Relaxed structures: Cs4TlCl5

A uniaxial stress strained Cs4TlCl5 along [100]. Positive strain is tensile. Indices refer to the conventional cell of the ordered crystal (I4). The atoms and the rest of the lattice relaxed, so that the only stress is the imposed one.

Cs4TlCl5 (I4), relaxed in r2SCAN (our DFT code):
{"group": "I4", "cell": {"a": 10.863, "c": 6.958}, "sites": [["Cl", "2a", 0, 0, 0.0669], ["Cl", "8c", 0.0949, 0.2875, 0.4968], ["Cs", "8c", 0.0971, 0.298, 0.9969], ["Tl", "2a", 0, 0, 0.4956]]}

Cs4TlCl5 (I4), relaxed in r2SCAN+SOC (our DFT code):
{"group": "I4", "cell": {"a": 10.853, "c": 6.961}, "sites": [["Cl", "2a", 0, 0, 0.0746], ["Cl", "8c", 0.0948, 0.2876, 0.4957], ["Cs", "8c", 0.0972, 0.2978, 0.9959], ["Tl", "2a", 0, 0, 0.4963]]}

Cs4TlCl5 (I4), relaxed in LDA (CP2K):
{"group": "I4", "cell": {"a": 10.494, "c": 6.706}, "sites": [["Cl", "2a", 0, 0, 0.0586], ["Cl", "8c", 0.0949, 0.2872, 0.4974], ["Cs", "8c", 0.0974, 0.2977, 0.9975], ["Tl", "2a", 0, 0, 0.4988]]}

Cs4TlCl5 (I4), -2.4% uniaxial strain along [100], relaxed in r2SCAN (our DFT code):
{"group": "C2", "cell": {"a": 15.049, "b": 6.97, "c": 10.604, "beta": 133.08}, "sites": [["Cl", "2a", 0, 0.9289, 0], ["Cl", "4c", 0.0952, 0.5042, 0.3828], ["Cl", "4c", 0.2125, 0.0037, 0.8072], ["Cs", "4c", 0.0969, 0.0042, 0.3949], ["Cs", "4c", 0.2021, 0.5037, 0.7988], ["Tl", "2a", 0, 0.5022, 0]]}

Cs4TlCl5 (I4), -2.4% uniaxial strain along [100], relaxed in PBEsol (our DFT code):
{"group": "C2", "cell": {"a": 14.837, "b": 6.865, "c": 10.44, "beta": 133.21}, "sites": [["Cl", "2a", 0, 0.9366, 0], ["Cl", "4c", 0.0952, 0.5028, 0.3826], ["Cl", "4c", 0.2128, 0.0022, 0.8075], ["Cs", "4c", 0.0973, 0.0027, 0.3956], ["Cs", "4c", 0.2018, 0.502, 0.799], ["Tl", "2a", 0, 0.5066, 0]]}

Cs4TlCl5 (I4), -2.4% uniaxial strain along [100], relaxed in r2SCAN+SOC (our DFT code):
{"group": "C2", "cell": {"a": 15.034, "b": 6.973, "c": 10.594, "beta": 133.09}, "sites": [["Cl", "2a", 0, 0.921, 0], ["Cl", "4c", 0.095, 0.5053, 0.3827], ["Cl", "4c", 0.2123, 0.0048, 0.8068], ["Cs", "4c", 0.0969, 0.0054, 0.3946], ["Cs", "4c", 0.2024, 0.5048, 0.7991], ["Tl", "2a", 0, 0.5011, 0]]}

Cs4TlCl5 (I4), -2.4% uniaxial strain along [100], relaxed in LDA (CP2K):
{"group": "C2", "cell": {"a": 14.522, "b": 6.717, "c": 10.24, "beta": 133.0}, "sites": [["Cl", "2a", 0, 0.9358, 0], ["Cl", "4c", 0.0954, 0.5039, 0.3827], ["Cl", "4c", 0.2127, 0.0032, 0.8072], ["Cs", "4c", 0.097, 0.004, 0.3946], ["Cs", "4c", 0.2023, 0.5032, 0.7994], ["Tl", "2a", 0, 0.4983, 0]]}

Cs4TlCl5 (I4), -1.2% uniaxial strain along [100], relaxed in r2SCAN (our DFT code):
{"group": "C2", "cell": {"a": 15.208, "b": 6.965, "c": 10.733, "beta": 134.07}, "sites": [["Cl", "2a", 0, 0.9311, 0], ["Cl", "4c", 0.0951, 0.5037, 0.3826], ["Cl", "4c", 0.2125, 0.0035, 0.8073], ["Cs", "4c", 0.097, 0.0036, 0.395], ["Cs", "4c", 0.202, 0.5033, 0.7989], ["Tl", "2a", 0, 0.5034, 0]]}

Cs4TlCl5 (I4), -1.2% uniaxial strain along [100], relaxed in PBEsol (our DFT code):
{"group": "C2", "cell": {"a": 14.984, "b": 6.858, "c": 10.568, "beta": 134.13}, "sites": [["Cl", "2a", 0, 0.9385, 0], ["Cl", "4c", 0.095, 0.5023, 0.3823], ["Cl", "4c", 0.2128, 0.0021, 0.8076], ["Cs", "4c", 0.0975, 0.0021, 0.3957], ["Cs", "4c", 0.2018, 0.5018, 0.7992], ["Tl", "2a", 0, 0.5075, 0]]}

Cs4TlCl5 (I4), -1.2% uniaxial strain along [100], relaxed in r2SCAN+SOC (our DFT code):
{"group": "C2", "cell": {"a": 15.194, "b": 6.968, "c": 10.723, "beta": 134.07}, "sites": [["Cl", "2a", 0, 0.9233, 0], ["Cl", "4c", 0.0949, 0.5048, 0.3825], ["Cl", "4c", 0.2124, 0.0045, 0.807], ["Cs", "4c", 0.097, 0.0047, 0.3948], ["Cs", "4c", 0.2023, 0.5044, 0.7992], ["Tl", "2a", 0, 0.5025, 0]]}

Cs4TlCl5 (I4), -1.2% uniaxial strain along [100], relaxed in LDA (CP2K):
{"group": "C2", "cell": {"a": 14.681, "b": 6.712, "c": 10.365, "beta": 134.01}, "sites": [["Cl", "2a", 0, 0.9387, 0], ["Cl", "4c", 0.0951, 0.5032, 0.3824], ["Cl", "4c", 0.2128, 0.0029, 0.8074], ["Cs", "4c", 0.0972, 0.0032, 0.3948], ["Cs", "4c", 0.2023, 0.5028, 0.7995], ["Tl", "2a", 0, 0.4999, 0]]}

Cs4TlCl5 (I4), +1.2% uniaxial strain along [100], relaxed in r2SCAN (our DFT code):
{"group": "C2", "cell": {"a": 15.313, "b": 6.95, "c": 10.802, "beta": 134.12}, "sites": [["Cl", "2a", 0, 0.9349, 0], ["Cl", "4c", 0.0949, 0.503, 0.3824], ["Cl", "4c", 0.2126, 0.0028, 0.8073], ["Cs", "4c", 0.0974, 0.0028, 0.3955], ["Cs", "4c", 0.202, 0.5025, 0.7993], ["Tl", "2a", 0, 0.5054, 0]]}

Cs4TlCl5 (I4), +1.2% uniaxial strain along [100], relaxed in PBEsol (our DFT code):
{"group": "C2", "cell": {"a": 15.092, "b": 6.842, "c": 10.64, "beta": 134.18}, "sites": [["Cl", "2a", 0, 0.9415, 0], ["Cl", "4c", 0.0948, 0.5018, 0.382], ["Cl", "4c", 0.2129, 0.0016, 0.8075], ["Cs", "4c", 0.0979, 0.0015, 0.3961], ["Cs", "4c", 0.2019, 0.5012, 0.7997], ["Tl", "2a", 0, 0.5091, 0]]}

Cs4TlCl5 (I4), +1.2% uniaxial strain along [100], relaxed in r2SCAN+SOC (our DFT code):
{"group": "C2", "cell": {"a": 15.298, "b": 6.954, "c": 10.792, "beta": 134.12}, "sites": [["Cl", "2a", 0, 0.9273, 0], ["Cl", "4c", 0.0948, 0.5041, 0.3824], ["Cl", "4c", 0.2124, 0.0038, 0.807], ["Cs", "4c", 0.0975, 0.0038, 0.3953], ["Cs", "4c", 0.2022, 0.5035, 0.7995], ["Tl", "2a", 0, 0.5049, 0]]}

Cs4TlCl5 (I4), +1.2% uniaxial strain along [100], relaxed in LDA (CP2K):
{"group": "C2", "cell": {"a": 14.784, "b": 6.699, "c": 10.434, "beta": 134.11}, "sites": [["Cl", "2a", 0, 0.9438, 0], ["Cl", "4c", 0.095, 0.5023, 0.3822], ["Cl", "4c", 0.2128, 0.002, 0.8074], ["Cs", "4c", 0.0975, 0.0022, 0.3952], ["Cs", "4c", 0.2022, 0.5019, 0.7997], ["Tl", "2a", 0, 0.5021, 0]]}

Cs4TlCl5 (I4), +2.4% uniaxial strain along [100], relaxed in r2SCAN (our DFT code):
{"group": "C2", "cell": {"a": 15.275, "b": 6.942, "c": 10.744, "beta": 133.28}, "sites": [["Cl", "2a", 0, 0.9365, 0], ["Cl", "4c", 0.0948, 0.5029, 0.3823], ["Cl", "4c", 0.2126, 0.0024, 0.8071], ["Cs", "4c", 0.0977, 0.0026, 0.3958], ["Cs", "4c", 0.202, 0.502, 0.7994], ["Tl", "2a", 0, 0.5063, 0]]}

Cs4TlCl5 (I4), +2.4% uniaxial strain along [100], relaxed in PBEsol (our DFT code):
{"group": "C2", "cell": {"a": 15.069, "b": 6.833, "c": 10.587, "beta": 133.39}, "sites": [["Cl", "2a", 0, 0.9428, 0], ["Cl", "4c", 0.0947, 0.5017, 0.382], ["Cl", "4c", 0.213, 0.0013, 0.8073], ["Cs", "4c", 0.0983, 0.0013, 0.3964], ["Cs", "4c", 0.2019, 0.5008, 0.7999], ["Tl", "2a", 0, 0.5098, 0]]}

Cs4TlCl5 (I4), +2.4% uniaxial strain along [100], relaxed in r2SCAN+SOC (our DFT code):
{"group": "C2", "cell": {"a": 15.262, "b": 6.946, "c": 10.734, "beta": 133.28}, "sites": [["Cl", "2a", 0, 0.9291, 0], ["Cl", "4c", 0.0948, 0.5039, 0.3824], ["Cl", "4c", 0.2124, 0.0034, 0.8068], ["Cs", "4c", 0.0978, 0.0036, 0.3956], ["Cs", "4c", 0.2021, 0.503, 0.7997], ["Tl", "2a", 0, 0.506, 0]]}

Cs4TlCl5 (I4), +2.4% uniaxial strain along [100], relaxed in LDA (CP2K):
{"group": "C2", "cell": {"a": 14.737, "b": 6.692, "c": 10.376, "beta": 133.22}, "sites": [["Cl", "2a", 0, 0.9459, 0], ["Cl", "4c", 0.095, 0.5021, 0.3823], ["Cl", "4c", 0.2129, 0.0015, 0.8072], ["Cs", "4c", 0.0977, 0.0019, 0.3954], ["Cs", "4c", 0.2022, 0.5013, 0.7999], ["Tl", "2a", 0, 0.5031, 0]]}

Cs4TlCl5 (I4), +2.4% uniaxial strain along [100], other dimensions held, relaxed in r2SCAN (our DFT code):
{"group": "C2", "cell": {"a": 15.548, "b": 6.958, "c": 10.863, "beta": 134.32}, "sites": [["Cl", "2a", 0, 0.9373, 0], ["Cl", "4c", 0.0944, 0.5028, 0.382], ["Cl", "4c", 0.2125, 0.0019, 0.8072], ["Cs", "4c", 0.0983, 0.0024, 0.3963], ["Cs", "4c", 0.2021, 0.5014, 0.7997], ["Tl", "2a", 0, 0.5083, 0]]}

Cs4TlCl5 (I4), +2.4% uniaxial strain along [100], other dimensions held, relaxed in PBEsol (our DFT code):
{"group": "C2", "cell": {"a": 15.309, "b": 6.85, "c": 10.696, "beta": 134.32}, "sites": [["Cl", "2a", 0, 0.943, 0], ["Cl", "4c", 0.0943, 0.5017, 0.3817], ["Cl", "4c", 0.2131, 0.0009, 0.8075], ["Cs", "4c", 0.0989, 0.0012, 0.3969], ["Cs", "4c", 0.202, 0.5003, 0.8003], ["Tl", "2a", 0, 0.5115, 0]]}

Cs4TlCl5 (I4), +2.4% uniaxial strain along [100], other dimensions held, relaxed in r2SCAN+SOC (our DFT code):
{"group": "C2", "cell": {"a": 15.534, "b": 6.962, "c": 10.853, "beta": 134.32}, "sites": [["Cl", "2a", 0, 0.9303, 0], ["Cl", "4c", 0.0944, 0.5038, 0.3821], ["Cl", "4c", 0.2123, 0.0027, 0.8069], ["Cs", "4c", 0.0984, 0.0034, 0.3962], ["Cs", "4c", 0.2021, 0.5022, 0.7999], ["Tl", "2a", 0, 0.5082, 0]]}

Cs4TlCl5 (I4), +2.4% uniaxial strain along [100], other dimensions held, relaxed in LDA (CP2K):
{"group": "C2", "cell": {"a": 15.015, "b": 6.707, "c": 10.49, "beta": 134.32}, "sites": [["Cl", "2a", 0, 0.947, 0], ["Cl", "4c", 0.0945, 0.502, 0.3819], ["Cl", "4c", 0.2129, 0.001, 0.8076], ["Cs", "4c", 0.0984, 0.0017, 0.3961], ["Cs", "4c", 0.2025, 0.5007, 0.8002], ["Tl", "2a", 0, 0.5049, 0]]}
